Relaxed structures: BaMgSi

One point defect at a time was put into BaMgSi: Mg vacancy; Si vacancy; Mg-on-Ba antisite. The perfect cell has 24 atoms. Its lattice was held, and the atoms relaxed.

BaMgSi (Pnma), relaxed in r2SCAN:
{"group": "Pnma", "cell": {"a": 8.226, "b": 4.786, "c": 8.503}, "sites": [["Ba", "4c", 0.0124, 0.25, 0.1799], ["Mg", "4c", 0.141, 0.25, 0.5672], ["Si", "4c", 0.2013, 0.75, 0.3926]]}

A neutral Mg vacancy in BaMgSi (Pnma), 24-atom cell, relaxed in r2SCAN:
23
Lattice="-8.2264 4.7863 0 8.2264 4.7863 0 0 -4.7863 -8.5034" pbc="T T T"
Mg 5.254 1.197 -7.994
Si -5.977 1.197 -7.671
Si 2.449 1.197 -7.584
Ba -0.133 -1.167 -6.914
Ba -0.133 3.56 -6.914
Ba -4.045 -1.013 -6.016
Ba -4.045 3.406 -6.016
Si 6.557 1.197 -5.079
Si -1.474 1.197 -4.917
Mg 1.331 1.197 -4.822
Mg 1.163 5.983 -4.823
Mg -1.186 -1.219 -3.606
Mg -1.186 3.613 -3.606
Si -6.534 3.555 -3.369
Si 1.692 3.624 -3.369
Ba -4.031 1.197 -2.786
Ba 4.239 1.197 -2.498
Ba 0.022 1.197 -1.615
Ba 0.004 5.983 -1.459
Si -2.495 3.491 -0.912
Si 5.731 3.688 -0.912
Mg -5.372 3.538 -0.629
Mg 2.855 3.641 -0.629

A neutral Mg vacancy in BaMgSi (Pnma), 24-atom cell, relaxed in PBEsol:
23
Lattice="-8.1399 4.7612 0 8.1399 4.7612 0 0 -4.7612 -8.2576" pbc="T T T"
Mg 5.263 1.19 -7.693
Si -5.899 1.19 -7.454
Si 2.446 1.19 -7.367
Ba -0.123 -1.155 -6.707
Ba -0.123 3.535 -6.707
Ba -3.994 -0.997 -5.851
Ba -3.994 3.378 -5.851
Si 6.486 1.19 -4.957
Si -1.45 1.19 -4.793
Mg 1.364 1.19 -4.715
Mg 1.191 5.952 -4.721
Mg -1.22 -1.225 -3.472
Mg -1.22 3.605 -3.472
Si -6.481 3.537 -3.28
Si 1.659 3.605 -3.28
Ba -3.982 1.19 -2.682
Ba 4.193 1.19 -2.427
Ba 0.015 1.19 -1.57
Ba 0.009 5.952 -1.406
Si -2.483 3.497 -0.866
Si 5.657 3.645 -0.866
Mg -5.356 3.526 -0.64
Mg 2.784 3.616 -0.64

A neutral Si vacancy in BaMgSi (Pnma), 24-atom cell, relaxed in r2SCAN:
23
Lattice="-8.2264 4.7863 0 8.2264 4.7863 0 0 -4.7863 -8.5034" pbc="T T T"
Mg -3.076 1.197 -8.126
Mg 5.253 1.197 -7.985
Si -5.829 1.197 -7.6
Si 2.458 1.197 -7.541
Ba -0.095 -1.222 -6.932
Ba -0.095 3.615 -6.932
Ba -4.199 3.611 -5.808
Ba 4.027 3.569 -5.808
Si 6.575 1.197 -5.18
Mg 1.15 5.983 -4.754
Mg 1.236 1.197 -4.743
Mg -1.142 -1.326 -3.577
Mg -1.142 3.719 -3.577
Si -6.564 3.563 -3.332
Si 1.662 3.616 -3.332
Ba 4.222 1.197 -2.868
Ba -3.958 1.197 -2.839
Ba 0.071 1.197 -1.526
Ba 0.115 5.983 -1.352
Si -2.457 3.594 -0.922
Si 5.769 3.586 -0.922
Mg -5.28 3.6 -0.602
Mg 2.946 3.579 -0.602

A neutral Si vacancy in BaMgSi (Pnma), 24-atom cell, relaxed in PBEsol:
23
Lattice="-8.1399 4.7612 0 8.1399 4.7612 0 0 -4.7612 -8.2576" pbc="T T T"
Mg -3.006 1.19 -7.851
Mg 5.254 1.19 -7.708
Si -5.741 1.19 -7.348
Si 2.441 1.19 -7.322
Ba -0.088 -1.225 -6.754
Ba -0.088 3.606 -6.754
Ba 3.964 3.535 -5.625
Ba -4.176 3.607 -5.625
Si 6.517 1.19 -5.055
Mg 1.181 5.952 -4.653
Mg 1.236 1.19 -4.642
Mg -1.162 -1.301 -3.465
Mg -1.162 3.682 -3.465
Si -6.51 3.555 -3.23
Si 1.63 3.587 -3.23
Ba 4.178 1.19 -2.802
Ba -3.924 1.19 -2.736
Ba 0.09 1.19 -1.45
Ba 0.115 5.952 -1.322
Si -2.442 3.58 -0.9
Si 5.698 3.561 -0.9
Mg -5.257 3.586 -0.61
Mg 2.883 3.555 -0.61

A neutral Mg-on-Ba antisite in BaMgSi (Pnma), 24-atom cell, relaxed in r2SCAN:
24
Lattice="-8.2264 4.7863 0 8.2264 4.7863 0 0 -4.7863 -8.5034" pbc="T T T"
Mg -3.082 1.197 -8.004
Mg 5.158 1.197 -7.959
Si -5.78 1.197 -7.629
Si 2.351 1.197 -7.519
Ba -0.133 -1.233 -6.955
Ba -0.133 3.626 -6.955
Ba -4.266 3.515 -5.707
Ba 3.96 3.665 -5.707
Si -1.784 1.197 -5.066
Si 6.55 1.197 -5.142
Mg 1.121 1.197 -4.81
Mg 1.222 5.983 -4.773
Mg -1.194 -1.196 -3.654
Mg -1.194 3.589 -3.654
Si -6.632 3.6 -3.349
Si 1.594 3.579 -3.349
Ba 4.147 1.197 -2.759
Mg -3.193 1.197 -2.602
Ba 0.116 5.983 -1.575
Ba 0.197 1.197 -1.498
Si -2.477 3.482 -0.997
Si 5.749 3.697 -0.997
Mg -5.261 3.398 -0.69
Mg 2.965 3.782 -0.69

A neutral Mg-on-Ba antisite in BaMgSi (Pnma), 24-atom cell, relaxed in PBEsol:
24
Lattice="-8.1399 4.7612 0 8.1399 4.7612 0 0 -4.7612 -8.2576" pbc="T T T"
Mg -2.973 1.19 -7.709
Mg 5.159 1.19 -7.672
Si -5.712 1.19 -7.404
Si 2.341 1.19 -7.292
Ba -0.118 -1.224 -6.77
Ba -0.118 3.604 -6.77
Ba -4.213 3.5 -5.537
Ba 3.926 3.641 -5.537
Si -1.767 1.19 -4.961
Si 6.489 1.19 -5.016
Mg 1.141 1.19 -4.701
Mg 1.269 5.952 -4.686
Mg -1.217 -1.19 -3.537
Mg -1.217 3.57 -3.537
Si -6.57 3.585 -3.247
Si 1.57 3.556 -3.247
Ba 4.108 1.19 -2.66
Mg -3.276 1.19 -2.535
Ba 0.164 1.19 -1.455
Ba 0.115 5.951 -1.54
Si -2.454 3.475 -0.957
Si 5.686 3.667 -0.957
Mg -5.234 3.389 -0.683
Mg 2.906 3.753 -0.683
